Computed properties of Ca8Te3SeF8 (C2/m)

Ca8Te3SeF8 was modelled from Sr2TeH2 (I4/mmm) by replacing 25% of the Te by Se in an ordered pattern, then replacing Sr by Ca, then replacing H by F.

r2SCAN: meta-GGA DFT (VASP), gave the structure
HSE06: hybrid DFT (VASP), at the r2SCAN geometry
PBEsol: plane-wave DFT (GPAW), relaxed for itself
SevenNet-0: machine-learned potential, relaxed for itself

Computing times, on virtual CPUs of a shared Intel Xeon server
Method | k-points | One run
r2SCAN (VASP) | 3×3×3 | not given
r2SCAN (GPAW) | 3×3×3 | 43 min on 8 CPUs
PBEsol (GPAW) | 3×3×3 | 13 min on 2 CPUs
mBJ (VASP) | 3×3×3 | not given
mBEEF (VASP) | 3×3×3 | not given
HSE06 (VASP) | 2×2×2 | not given
HSE12s (VASP) | 2×2×2 | not given
SevenNet-0 | n/a | under 1 s on 1 CPU
One run is the wall time to compute the 20-atom cell from scratch, at fixed geometry with those k-points, plus any analysis of its bands, orbitals and charges, which differs between methods.

Spin-orbit coupling is left out of the properties listed below, though the crystal holds Te.

data_Ca8Te3SeF8
_symmetry_space_group_name_H-M 'C2/m'
_symmetry_Int_Tables_number 12
_cell_length_a 11.096
_cell_length_b 11.097
_cell_length_c 6.796
_cell_angle_alpha 90
_cell_angle_beta 113.97
_cell_angle_gamma 90
loop_
_atom_site_label
_atom_site_fract_x
_atom_site_fract_y
_atom_site_fract_z
F1 0 0.1236 0.5
F2 0.2492 0.1248 0.5019
F3 0 0.3739 0.5
Ca1 0.0736 0.2473 0.2935
Ca2 0.3222 0 0.2979
Ca3 0.1747 0 0.7109
Se1 0 0 0
Te1 0.25 0.25 0
Te2 0 0.5 0

Property | Method and value
Band gap (eV) | r2SCAN gives 2.26, HSE06 gives 2.53, PBEsol gives 1.76
Formation energy (eV/atom) | r2SCAN gives −3.310, PBEsol gives −3.017, SevenNet-0 gives −2.994
Volume per atom (Å³) | r2SCAN gives 19.11, PBEsol gives 18.63, SevenNet-0 gives 19.64
Bulk modulus (GPa) | SevenNet-0 gives 46

In r2SCAN the gap is direct; the valence edge is mainly Te p.

At 0 K, SevenNet-0 finds no imaginary vibration in a supercell of 40 atoms.